Orthorhombic CoAgCu2 from first principles

CoAgCu2 was derived from CoNiCu2 (Cmmm; itself made from Co by substitution) by replacing Ni by Ag.

Method
PBE: plane-wave DFT (VASP), gave the structure
MACE-MPA-0: machine-learned potential, relaxed for itself

Computing times, on virtual CPUs of a shared server
Method | k-points | One run
PBE (VASP) | 9×9×14 | 2.7 min on 4 CPUs
MACE-MPA-0 | n/a | under 1 s on 1 CPU
One run is the wall time to compute the 4-atom cell from scratch, at fixed geometry with those k-points, plus any analysis of its bands, orbitals and charges, which differs between methods.

The plasma energy is the unscreened one, from the bands' slopes on the Fermi surface, which was sampled on a fine grid of its own, and not on the k-mesh. It is not the plasmon's energy, which is shifted by transitions between bands. Among metals that have been measured, Drude fits to optical data mostly come within 10% of such values for simple and noble metals. They are up to about 40% lower for transition metals and their compounds, and lower still for strongly correlated ones. The mean over directions is a root mean square. Bulk CoAgCu2 was computed with parallel spins. At its relaxed geometry under PBE, one antiparallel start ends about 200 meV per magnetic atom higher, and no other order was tried.

Structure
data_CoAgCu2
_symmetry_space_group_name_H-M 'Cmmm'
_symmetry_Int_Tables_number 65
_cell_length_a 5.405
_cell_length_b 7.451
_cell_length_c 2.633
_cell_angle_alpha 90
_cell_angle_beta 90
_cell_angle_gamma 90
loop_
_atom_site_label
_atom_site_fract_x
_atom_site_fract_y
_atom_site_fract_z
Co1 0 0.5 0
Ag1 0 0 0
Cu1 0.25 0.25 0.5

Stability
At 0 K, MACE-MPA-0 finds it unstable, with imaginary vibration in a supercell of 64 atoms (down to 65i cm⁻¹). In PBE it is unstable against its elements.

Properties
Formation energy (eV/atom): PBE gives 0.258, MACE-MPA-0 gives 0.263
Spin moment per atom (μB): PBE gives 0.38
Volume per atom (Å³): PBE gives 13.25, MACE-MPA-0 gives 13.38
Drude plasma energy (mean over directions), in eV: PBE gives 5.84

It has no band gap in PBE, and the states at the Fermi level are mainly Co d.